Relaxed structures: ZnTe

The crystal structure of ZnTe was changed from P63/mmc to rocksalt, Cmcm, wurtzite or NiAs type. The composition was held, and the atoms and the lattice relaxed within each structure's symmetry.

ZnTe (P63mc), relaxed in PBEsol (GPAW):
{"group": "P6_3mc", "cell": {"a": 4.269, "c": 7.029}, "sites": [["Te", "2b", "1/3", "2/3", 0.3748], ["Zn", "2b", "1/3", "2/3", 0.0012]]}

ZnTe (P63/mmc), started as NiAs type, unstable to distortion according to a learned potential, relaxed in PBEsol (GPAW):
{"group": "P6_3/mmc", "cell": {"a": 3.987, "c": 6.59}, "sites": [["Te", "2c", "1/3", "2/3", 0.25], ["Zn", "2a", 0, 0, 0]]}

ZnTe (P63/mmc), started as NiAs type, unstable to distortion according to a learned potential, relaxed in LDA (VASP):
{"group": "P6_3/mmc", "cell": {"a": 3.956, "c": 6.562}, "sites": [["Te", "2c", "1/3", "2/3", 0.25], ["Zn", "2a", 0, 0, 0]]}
